Relaxed structures: Pb3SnS4

In Pb3SnS4, every Pb atom was replaced by Mg, Zn or Cd. Each began in the structure of Pb3SnS4, and the atoms and the lattice relaxed within its symmetry.

Pb3SnS4 (P4/mmm), relaxed in vdW-DF3-opt1 (Quantum ESPRESSO):
{"group": "P4/mmm", "cell": {"a": 4.157, "c": 11.757}, "sites": [["Pb", "1a", 0, 0, 0], ["Pb", "2h", 0.5, 0.5, 0.2512], ["S", "1c", 0.5, 0.5, 0], ["S", "1d", 0.5, 0.5, 0.5], ["S", "2g", 0, 0, 0.2538], ["Sn", "1b", 0, 0, 0.5]]}

Pb3SnS4 (P4/mmm), relaxed in rSCAN (VASP):
{"group": "P4/mmm", "cell": {"a": 4.197, "c": 11.872}, "sites": [["Pb", "1a", 0, 0, 0], ["Pb", "2h", 0.5, 0.5, 0.2518], ["S", "1c", 0.5, 0.5, 0], ["S", "1d", 0.5, 0.5, 0.5], ["S", "2g", 0, 0, 0.2543], ["Sn", "1b", 0, 0, 0.5]]}

Mg3SnS4 (P4/mmm), relaxed in PBEsol (VASP):
{"group": "P4/mmm", "cell": {"a": 3.808, "c": 10.626}, "sites": [["Mg", "1a", 0, 0, 0], ["Mg", "2h", 0.5, 0.5, 0.2413], ["S", "1c", 0.5, 0.5, 0], ["S", "1d", 0.5, 0.5, 0.5], ["S", "2g", 0, 0, 0.2377], ["Sn", "1b", 0, 0, 0.5]]}

Mg3SnS4 (P4/mmm), relaxed in HSE06 (our DFT code):
{"group": "P4/mmm", "cell": {"a": 3.835, "c": 10.671}, "sites": [["Mg", "1a", 0, 0, 0], ["Mg", "2h", 0.5, 0.5, 0.2398], ["S", "1c", 0.5, 0.5, 0], ["S", "1d", 0.5, 0.5, 0.5], ["S", "2g", 0, 0, 0.2364], ["Sn", "1b", 0, 0, 0.5]]}

Mg3SnS4 (P4/mmm), relaxed in HISS (our DFT code):
{"group": "P4/mmm", "cell": {"a": 3.83, "c": 10.655}, "sites": [["Mg", "1a", 0, 0, 0], ["Mg", "2h", 0.5, 0.5, 0.2395], ["S", "1c", 0.5, 0.5, 0], ["S", "1d", 0.5, 0.5, 0.5], ["S", "2g", 0, 0, 0.2363], ["Sn", "1b", 0, 0, 0.5]]}

Mg3SnS4 (P4/mmm), relaxed in LDA (SIESTA):
{"group": "P4/mmm", "cell": {"a": 3.801, "c": 10.609}, "sites": [["Mg", "1a", 0, 0, 0], ["Mg", "2h", 0.5, 0.5, 0.242], ["S", "1c", 0.5, 0.5, 0], ["S", "1d", 0.5, 0.5, 0.5], ["S", "2g", 0, 0, 0.2379], ["Sn", "1b", 0, 0, 0.5]]}

Zn3SnS4 (P4/mmm), unstable to distortion according to a learned potential, relaxed in r2SCAN (our DFT code):
{"group": "P4/mmm", "cell": {"a": 3.766, "c": 10.336}, "sites": [["S", "1c", 0.5, 0.5, 0], ["S", "1d", 0.5, 0.5, 0.5], ["S", "2g", 0, 0, 0.2353], ["Sn", "1b", 0, 0, 0.5], ["Zn", "1a", 0, 0, 0], ["Zn", "2h", 0.5, 0.5, 0.234]]}

Zn3SnS4 (P4/mmm), unstable to distortion according to a learned potential, relaxed in PBEsol (VASP):
{"group": "P4/mmm", "cell": {"a": 3.73, "c": 10.25}, "sites": [["S", "1c", 0.5, 0.5, 0], ["S", "1d", 0.5, 0.5, 0.5], ["S", "2g", 0, 0, 0.2363], ["Sn", "1b", 0, 0, 0.5], ["Zn", "1a", 0, 0, 0], ["Zn", "2h", 0.5, 0.5, 0.2359]]}

Zn3SnS4 (P4/mmm), unstable to distortion according to a learned potential, relaxed in HSE06 (our DFT code):
{"group": "P4/mmm", "cell": {"a": 3.779, "c": 10.356}, "sites": [["S", "1c", 0.5, 0.5, 0], ["S", "1d", 0.5, 0.5, 0.5], ["S", "2g", 0, 0, 0.2347], ["Sn", "1b", 0, 0, 0.5], ["Zn", "1a", 0, 0, 0], ["Zn", "2h", 0.5, 0.5, 0.2349]]}

Zn3SnS4 (P4/mmm), unstable to distortion according to a learned potential, relaxed in HISS (our DFT code):
{"group": "P4/mmm", "cell": {"a": 3.771, "c": 10.307}, "sites": [["S", "1c", 0.5, 0.5, 0], ["S", "1d", 0.5, 0.5, 0.5], ["S", "2g", 0, 0, 0.2341], ["Sn", "1b", 0, 0, 0.5], ["Zn", "1a", 0, 0, 0], ["Zn", "2h", 0.5, 0.5, 0.2341]]}

Zn3SnS4 (P4/mmm), unstable to distortion according to a learned potential, relaxed in LDA (SIESTA):
{"group": "P4/mmm", "cell": {"a": 3.696, "c": 10.165}, "sites": [["S", "1c", 0.5, 0.5, 0], ["S", "1d", 0.5, 0.5, 0.5], ["S", "2g", 0, 0, 0.235], ["Sn", "1b", 0, 0, 0.5], ["Zn", "1a", 0, 0, 0], ["Zn", "2h", 0.5, 0.5, 0.2374]]}

Cd3SnS4 (P4/mmm), relaxed in vdW-DF3-opt1 (Quantum ESPRESSO):
{"group": "P4/mmm", "cell": {"a": 3.903, "c": 10.957}, "sites": [["Cd", "1a", 0, 0, 0], ["Cd", "2h", 0.5, 0.5, 0.244], ["S", "1c", 0.5, 0.5, 0], ["S", "1d", 0.5, 0.5, 0.5], ["S", "2g", 0, 0, 0.2435], ["Sn", "1b", 0, 0, 0.5]]}

Cd3SnS4 (P4/mmm), relaxed in LDA (GPAW):
{"group": "P4/mmm", "cell": {"a": 3.84, "c": 10.783}, "sites": [["Cd", "1a", 0, 0, 0], ["Cd", "2h", 0.5, 0.5, 0.2442], ["S", "1c", 0.5, 0.5, 0], ["S", "1d", 0.5, 0.5, 0.5], ["S", "2g", 0, 0, 0.244], ["Sn", "1b", 0, 0, 0.5]]}

Cd3SnS4 (P4/mmm), relaxed in rSCAN (VASP):
{"group": "P4/mmm", "cell": {"a": 3.928, "c": 11.032}, "sites": [["Cd", "1a", 0, 0, 0], ["Cd", "2h", 0.5, 0.5, 0.244], ["S", "1c", 0.5, 0.5, 0], ["S", "1d", 0.5, 0.5, 0.5], ["S", "2g", 0, 0, 0.2432], ["Sn", "1b", 0, 0, 0.5]]}

Cd3SnS4 (P4/mmm), held on the lattice of Pb3SnS4, relaxed in r2SCAN (our DFT code):
{"group": "P4/mmm", "cell": {"a": 4.195, "c": 11.899}, "sites": [["Cd", "1a", 0, 0, 0], ["Cd", "2h", 0.5, 0.5, 0.2295], ["S", "1c", 0.5, 0.5, 0], ["S", "1d", 0.5, 0.5, 0.5], ["S", "2g", 0, 0, 0.2326], ["Sn", "1b", 0, 0, 0.5]]}

Cd3SnS4 (P4/mmm), held on the lattice of Pb3SnS4, relaxed in PBEsol (VASP):
{"group": "P4/mmm", "cell": {"a": 4.141, "c": 11.754}, "sites": [["Cd", "1a", 0, 0, 0], ["Cd", "2h", 0.5, 0.5, 0.2332], ["S", "1c", 0.5, 0.5, 0], ["S", "1d", 0.5, 0.5, 0.5], ["S", "2g", 0, 0, 0.236], ["Sn", "1b", 0, 0, 0.5]]}

Cd3SnS4 (P4/mmm), held on the lattice of Pb3SnS4, relaxed in HSE06 (our DFT code):
{"group": "P4/mmm", "cell": {"a": 4.192, "c": 11.894}, "sites": [["Cd", "1a", 0, 0, 0], ["Cd", "2h", 0.5, 0.5, 0.2278], ["S", "1c", 0.5, 0.5, 0], ["S", "1d", 0.5, 0.5, 0.5], ["S", "2g", 0, 0, 0.2307], ["Sn", "1b", 0, 0, 0.5]]}

Cd3SnS4 (P4/mmm), held on the lattice of Pb3SnS4, relaxed in HISS (our DFT code):
{"group": "P4/mmm", "cell": {"a": 4.181, "c": 11.857}, "sites": [["Cd", "1a", 0, 0, 0], ["Cd", "2h", 0.5, 0.5, 0.2268], ["S", "1c", 0.5, 0.5, 0], ["S", "1d", 0.5, 0.5, 0.5], ["S", "2g", 0, 0, 0.2293], ["Sn", "1b", 0, 0, 0.5]]}

Cd3SnS4 (P4/mmm), held on the lattice of Pb3SnS4, relaxed in LDA (SIESTA):
{"group": "P4/mmm", "cell": {"a": 4.126, "c": 11.708}, "sites": [["Cd", "1a", 0, 0, 0], ["Cd", "2h", 0.5, 0.5, 0.2329], ["S", "1c", 0.5, 0.5, 0], ["S", "1d", 0.5, 0.5, 0.5], ["S", "2g", 0, 0, 0.2332], ["Sn", "1b", 0, 0, 0.5]]}
